Relaxed structures: Zr2Pt2Se7Te

A uniaxial stress strained Zr2Pt2Se7Te along [1-100]. Positive strain is tensile. The atoms and the rest of the lattice relaxed, so that the only stress is the imposed one.

Zr2Pt2Se7Te (P3m1), relaxed in rVV10:
{"group": "P3m1", "cell": {"a": 3.856, "c": 23.033}, "sites": [["Pt", "1a", 0, 0, 0.7559], ["Pt", "1a", 0, 0, 0.9945], ["Se", "1b", "1/3", "2/3", 0.0514], ["Se", "1b", "1/3", "2/3", 0.3094], ["Se", "1b", "1/3", "2/3", 0.5761], ["Se", "1c", "2/3", "1/3", 0.1715], ["Se", "1c", "2/3", "1/3", 0.4383], ["Se", "1c", "2/3", "1/3", 0.6971], ["Se", "1c", "2/3", "1/3", 0.9384], ["Te", "1b", "1/3", "2/3", 0.8197], ["Zr", "1a", 0, 0, 0.2409], ["Zr", "1a", 0, 0, 0.5069]]}

Zr2Pt2Se7Te (P3m1), relaxed in HSE06+D3(BJ):
{"group": "P3m1", "cell": {"a": 3.748, "c": 21.811}, "sites": [["Pt", "1a", 0, 0, 0.76], ["Pt", "1a", 0, 0, 0.9904], ["Se", "1b", "1/3", "2/3", 0.0484], ["Se", "1b", "1/3", "2/3", 0.31], ["Se", "1b", "1/3", "2/3", 0.5813], ["Se", "1c", "2/3", "1/3", 0.166], ["Se", "1c", "2/3", "1/3", 0.4375], ["Se", "1c", "2/3", "1/3", 0.7003], ["Se", "1c", "2/3", "1/3", 0.9337], ["Te", "1b", "1/3", "2/3", 0.8248], ["Zr", "1a", 0, 0, 0.2385], ["Zr", "1a", 0, 0, 0.5092]]}

Zr2Pt2Se7Te (P3m1), +0.5% uniaxial strain along [1-100], relaxed in r2SCAN+D3(BJ):
{"group": "Cm", "cell": {"a": 6.596, "b": 3.785, "c": 23.059, "beta": 90.17}, "sites": [["Pt", "2a", 0.0004, 0, 0.0065], ["Pt", "2a", 0.4996, 0.5, 0.2428], ["Se", "2a", 0.1663, 0.5, 0.4249], ["Se", "2a", 0.1666, 0.5, 0.6919], ["Se", "2a", 0.1671, 0.5, 0.9514], ["Se", "2a", 0.3329, 0, 0.3001], ["Se", "2a", 0.3334, 0, 0.5605], ["Se", "2a", 0.3337, 0, 0.8277], ["Se", "2a", 0.3338, 0, 0.0608], ["Te", "2a", 0.1664, 0.5, 0.181], ["Zr", "2a", 0.4999, 0.5, 0.4928], ["Zr", "2a", 0.5, 0.5, 0.7595]]}

Zr2Pt2Se7Te (P3m1), +0.5% uniaxial strain along [1-100], relaxed in rVV10:
{"group": "Cm", "cell": {"a": 6.712, "b": 3.851, "c": 22.984, "beta": 90.16}, "sites": [["Pt", "2a", 0.0006, 0, 0.0057], ["Pt", "2a", 0.4993, 0.5, 0.2439], ["Se", "2a", 0.1658, 0.5, 0.4238], ["Se", "2a", 0.1672, 0.5, 0.6908], ["Se", "2a", 0.1673, 0.5, 0.9488], ["Se", "2a", 0.3326, 0, 0.3027], ["Se", "2a", 0.3328, 0, 0.5616], ["Se", "2a", 0.334, 0, 0.0617], ["Se", "2a", 0.3342, 0, 0.8287], ["Te", "2a", 0.1662, 0.5, 0.1802], ["Zr", "2a", 0.0006, 0, 0.7592], ["Zr", "2a", 0.4994, 0.5, 0.493]]}

Zr2Pt2Se7Te (P3m1), +0.5% uniaxial strain along [1-100], relaxed in HSE06+D3(BJ):
{"group": "Cm", "cell": {"a": 6.524, "b": 3.743, "c": 21.772, "beta": 90.18}, "sites": [["Pt", "2a", 0.0005, 0, 0.0097], ["Pt", "2a", 0.4995, 0.5, 0.2399], ["Se", "2a", 0.1658, 0.5, 0.4186], ["Se", "2a", 0.1671, 0.5, 0.6902], ["Se", "2a", 0.1672, 0.5, 0.9518], ["Se", "2a", 0.3327, 0, 0.2996], ["Se", "2a", 0.3329, 0, 0.5623], ["Se", "2a", 0.3338, 0, 0.0663], ["Se", "2a", 0.3341, 0, 0.8342], ["Te", "2a", 0.1663, 0.5, 0.1752], ["Zr", "2a", 0.0005, 0, 0.7616], ["Zr", "2a", 0.4995, 0.5, 0.4907]]}

Zr2Pt2Se7Te (P3m1), +1% uniaxial strain along [1-100], relaxed in r2SCAN+D3(BJ):
{"group": "Cm", "cell": {"a": 6.629, "b": 3.781, "c": 22.999, "beta": 90.32}, "sites": [["Pt", "2a", 0.0011, 0, 0.0069], ["Pt", "2a", 0.4988, 0.5, 0.2424], ["Se", "2a", 0.1655, 0.5, 0.4247], ["Se", "2a", 0.1673, 0.5, 0.6922], ["Se", "2a", 0.1677, 0.5, 0.9517], ["Se", "2a", 0.332, 0, 0.2997], ["Se", "2a", 0.3328, 0, 0.5603], ["Se", "2a", 0.3344, 0, 0.0611], ["Se", "2a", 0.3346, 0, 0.828], ["Te", "2a", 0.1658, 0.5, 0.1807], ["Zr", "2a", 0.0007, 0, 0.7597], ["Zr", "2a", 0.4993, 0.5, 0.4926]]}

Zr2Pt2Se7Te (P3m1), +1% uniaxial strain along [1-100], relaxed in rVV10:
{"group": "Cm", "cell": {"a": 6.745, "b": 3.846, "c": 22.936, "beta": 90.32}, "sites": [["Pt", "2a", 0.0013, 0, 0.0059], ["Pt", "2a", 0.4988, 0.5, 0.2436], ["Se", "2a", 0.1649, 0.5, 0.4236], ["Se", "2a", 0.1676, 0.5, 0.6909], ["Se", "2a", 0.1679, 0.5, 0.9491], ["Se", "2a", 0.332, 0, 0.3024], ["Se", "2a", 0.3322, 0, 0.5614], ["Se", "2a", 0.3347, 0, 0.0619], ["Se", "2a", 0.3349, 0, 0.8289], ["Te", "2a", 0.1658, 0.5, 0.18], ["Zr", "2a", 0.001, 0, 0.7593], ["Zr", "2a", 0.4989, 0.5, 0.4929]]}

Zr2Pt2Se7Te (P3m1), +1% uniaxial strain along [1-100], relaxed in HSE06+D3(BJ):
{"group": "Cm", "cell": {"a": 6.557, "b": 3.738, "c": 21.737, "beta": 90.35}, "sites": [["Pt", "2a", 0.0008, 0, 0.0099], ["Pt", "2a", 0.4991, 0.5, 0.2397], ["Se", "2a", 0.1652, 0.5, 0.4185], ["Se", "2a", 0.1674, 0.5, 0.6903], ["Se", "2a", 0.1676, 0.5, 0.952], ["Se", "2a", 0.3322, 0, 0.2993], ["Se", "2a", 0.3326, 0, 0.5622], ["Se", "2a", 0.3342, 0, 0.0664], ["Se", "2a", 0.3348, 0, 0.8343], ["Te", "2a", 0.1661, 0.5, 0.1751], ["Zr", "2a", 0.0007, 0, 0.7617], ["Zr", "2a", 0.4992, 0.5, 0.4906]]}

Zr2Pt2Se7Te (P3m1), +1.5% uniaxial strain along [1-100], relaxed in r2SCAN+D3(BJ):
{"group": "Cm", "cell": {"a": 6.662, "b": 3.777, "c": 22.939, "beta": 90.46}, "sites": [["Pt", "2a", 0.0018, 0, 0.0072], ["Pt", "2a", 0.4981, 0.5, 0.242], ["Se", "2a", 0.1648, 0.5, 0.4244], ["Se", "2a", 0.1677, 0.5, 0.6923], ["Se", "2a", 0.1684, 0.5, 0.9521], ["Se", "2a", 0.3313, 0, 0.2993], ["Se", "2a", 0.3324, 0, 0.5602], ["Se", "2a", 0.335, 0, 0.0614], ["Se", "2a", 0.3353, 0, 0.8283], ["Te", "2a", 0.1653, 0.5, 0.1804], ["Zr", "2a", 0.0012, 0, 0.7599], ["Zr", "2a", 0.4988, 0.5, 0.4924]]}

Zr2Pt2Se7Te (P3m1), +1.5% uniaxial strain along [1-100], relaxed in rVV10:
{"group": "Cm", "cell": {"a": 6.778, "b": 3.842, "c": 22.89, "beta": 90.47}, "sites": [["Pt", "2a", 0.0019, 0, 0.0061], ["Pt", "2a", 0.4982, 0.5, 0.2434], ["Se", "2a", 0.1642, 0.5, 0.4235], ["Se", "2a", 0.168, 0.5, 0.6911], ["Se", "2a", 0.1684, 0.5, 0.9493], ["Se", "2a", 0.3314, 0, 0.3022], ["Se", "2a", 0.3319, 0, 0.5613], ["Se", "2a", 0.3352, 0, 0.062], ["Se", "2a", 0.3356, 0, 0.829], ["Te", "2a", 0.1654, 0.5, 0.1799], ["Zr", "2a", 0.0013, 0, 0.7595], ["Zr", "2a", 0.4985, 0.5, 0.4928]]}

Zr2Pt2Se7Te (P3m1), +1.5% uniaxial strain along [1-100], relaxed in HSE06+D3(BJ):
{"group": "Cm", "cell": {"a": 6.589, "b": 3.733, "c": 21.703, "beta": 90.51}, "sites": [["Pt", "2a", 0.0012, 0, 0.01], ["Pt", "2a", 0.4987, 0.5, 0.2396], ["Se", "2a", 0.1646, 0.5, 0.4184], ["Se", "2a", 0.1677, 0.5, 0.6905], ["Se", "2a", 0.1681, 0.5, 0.9522], ["Se", "2a", 0.3316, 0, 0.2992], ["Se", "2a", 0.3323, 0, 0.562], ["Se", "2a", 0.3345, 0, 0.0665], ["Se", "2a", 0.3353, 0, 0.8343], ["Te", "2a", 0.1658, 0.5, 0.1751], ["Zr", "2a", 0.0011, 0, 0.7618], ["Zr", "2a", 0.4989, 0.5, 0.4905]]}

Zr2Pt2Se7Te (P3m1), +1.5% uniaxial strain along [1-100], other dimensions held, relaxed in r2SCAN+D3(BJ):
{"group": "Cm", "cell": {"a": 6.662, "b": 3.789, "c": 23.123, "beta": 90.0}, "sites": [["Pt", "2a", 0.0026, 0, 0.007], ["Pt", "2a", 0.4968, 0.5, 0.2422], ["Se", "2a", 0.1652, 0.5, 0.4252], ["Se", "2a", 0.1704, 0.5, 0.9524], ["Se", "2a", 0.1706, 0.5, 0.6928], ["Se", "2a", 0.3288, 0, 0.299], ["Se", "2a", 0.3298, 0, 0.5597], ["Se", "2a", 0.3348, 0, 0.0608], ["Se", "2a", 0.3352, 0, 0.8275], ["Te", "2a", 0.1652, 0.5, 0.1811], ["Zr", "2a", 0.0025, 0, 0.7598], ["Zr", "2a", 0.4979, 0.5, 0.4925]]}

Zr2Pt2Se7Te (P3m1), +1.5% uniaxial strain along [1-100], other dimensions held, relaxed in rVV10:
{"group": "Cm", "cell": {"a": 6.779, "b": 3.856, "c": 23.026, "beta": 90.0}, "sites": [["Pt", "2a", 0.0026, 0, 0.0062], ["Pt", "2a", 0.4971, 0.5, 0.2433], ["Se", "2a", 0.1646, 0.5, 0.4239], ["Se", "2a", 0.1703, 0.5, 0.9498], ["Se", "2a", 0.1709, 0.5, 0.6916], ["Se", "2a", 0.3291, 0, 0.3017], ["Se", "2a", 0.3293, 0, 0.5608], ["Se", "2a", 0.3348, 0, 0.0617], ["Se", "2a", 0.3356, 0, 0.8286], ["Te", "2a", 0.1654, 0.5, 0.1802], ["Zr", "2a", 0.0029, 0, 0.7596], ["Zr", "2a", 0.4973, 0.5, 0.4926]]}

Zr2Pt2Se7Te (P3m1), +1.5% uniaxial strain along [1-100], other dimensions held, relaxed in HSE06+D3(BJ):
{"group": "Cm", "cell": {"a": 6.59, "b": 3.748, "c": 21.807, "beta": 90.0}, "sites": [["Pt", "2a", 0.0024, 0, 0.0102], ["Pt", "2a", 0.4972, 0.5, 0.2393], ["Se", "2a", 0.165, 0.5, 0.4187], ["Se", "2a", 0.1704, 0.5, 0.9529], ["Se", "2a", 0.1711, 0.5, 0.6909], ["Se", "2a", 0.329, 0, 0.2985], ["Se", "2a", 0.3295, 0, 0.5615], ["Se", "2a", 0.3345, 0, 0.0664], ["Se", "2a", 0.3357, 0, 0.834], ["Te", "2a", 0.1656, 0.5, 0.1752], ["Zr", "2a", 0.0027, 0, 0.7619], ["Zr", "2a", 0.497, 0.5, 0.4904]]}
